Relaxed structures: MoCrGaC

In MoCrGaC, every Cr atom was replaced by Ti, V or Co. Each began in the structure of MoCrGaC, and the atoms and the lattice relaxed within its symmetry.

MoCrGaC (P-3m1), relaxed in r2SCAN+rVV10:
{"group": "P-3m1", "cell": {"a": 2.928, "c": 12.872}, "sites": [["C", "1a", 0, 0, 0], ["C", "1b", 0, 0, 0.5], ["Cr", "2d", "1/3", "2/3", 0.4209], ["Ga", "2d", "1/3", "2/3", 0.7342], ["Mo", "2d", "1/3", "2/3", 0.0977]]}

MoTiGaC (P-3m1), relaxed in PBEsol:
{"group": "P-3m1", "cell": {"a": 3.039, "c": 13.126}, "sites": [["C", "1a", 0, 0, 0], ["C", "1b", 0, 0, 0.5], ["Ga", "2d", "1/3", "2/3", 0.7512], ["Mo", "2d", "1/3", "2/3", 0.088], ["Ti", "2d", "1/3", "2/3", 0.4132]]}

MoTiGaC (P-3m1), relaxed in r2SCAN+rVV10:
{"group": "P-3m1", "cell": {"a": 3.054, "c": 13.146}, "sites": [["C", "1a", 0, 0, 0], ["C", "1b", 0, 0, 0.5], ["Ga", "2d", "1/3", "2/3", 0.7517], ["Mo", "2d", "1/3", "2/3", 0.0883], ["Ti", "2d", "1/3", "2/3", 0.4127]]}

MoVGaC (P-3m1), relaxed in PBEsol:
{"group": "P-3m1", "cell": {"a": 2.952, "c": 12.991}, "sites": [["C", "1a", 0, 0, 0], ["C", "1b", 0, 0, 0.5], ["Ga", "2d", "1/3", "2/3", 0.7413], ["Mo", "2d", "1/3", "2/3", 0.0943], ["V", "2d", "1/3", "2/3", 0.4173]]}

MoVGaC (P-3m1), relaxed in r2SCAN+rVV10:
{"group": "P-3m1", "cell": {"a": 2.967, "c": 12.994}, "sites": [["C", "1a", 0, 0, 0], ["C", "1b", 0, 0, 0.5], ["Ga", "2d", "1/3", "2/3", 0.7415], ["Mo", "2d", "1/3", "2/3", 0.0945], ["V", "2d", "1/3", "2/3", 0.4171]]}

MoCoGaC (P-3m1), relaxed in PBEsol:
{"group": "P-3m1", "cell": {"a": 2.933, "c": 12.418}, "sites": [["C", "1a", 0, 0, 0], ["C", "1b", 0, 0, 0.5], ["Co", "2d", "1/3", "2/3", 0.4277], ["Ga", "2d", "1/3", "2/3", 0.7268], ["Mo", "2d", "1/3", "2/3", 0.0996]]}

MoCoGaC (P-3m1), relaxed in r2SCAN+rVV10:
{"group": "P-3m1", "cell": {"a": 2.93, "c": 12.505}, "sites": [["C", "1a", 0, 0, 0], ["C", "1b", 0, 0, 0.5], ["Co", "2d", "1/3", "2/3", 0.4272], ["Ga", "2d", "1/3", "2/3", 0.7264], ["Mo", "2d", "1/3", "2/3", 0.1007]]}

MoTiGaC (P-3m1), held on the lattice of MoCrGaC, relaxed in r2SCAN:
{"group": "P-3m1", "cell": {"a": 2.938, "c": 12.883}, "sites": [["C", "1a", 0, 0, 0], ["C", "1b", 0, 0, 0.5], ["Ga", "2d", "1/3", "2/3", 0.7486], ["Mo", "2d", "1/3", "2/3", 0.0928], ["Ti", "2d", "1/3", "2/3", 0.4111]]}

MoTiGaC (P-3m1), held on the lattice of MoCrGaC, relaxed in PBEsol:
{"group": "P-3m1", "cell": {"a": 2.924, "c": 12.826}, "sites": [["C", "1a", 0, 0, 0], ["C", "1b", 0, 0, 0.5], ["Ga", "2d", "1/3", "2/3", 0.7481], ["Mo", "2d", "1/3", "2/3", 0.0928], ["Ti", "2d", "1/3", "2/3", 0.4112]]}

MoTiGaC (P-3m1), held on the lattice of MoCrGaC, relaxed in r2SCAN+rVV10:
{"group": "P-3m1", "cell": {"a": 2.928, "c": 12.872}, "sites": [["C", "1a", 0, 0, 0], ["C", "1b", 0, 0, 0.5], ["Ga", "2d", "1/3", "2/3", 0.7483], ["Mo", "2d", "1/3", "2/3", 0.0932], ["Ti", "2d", "1/3", "2/3", 0.4109]]}
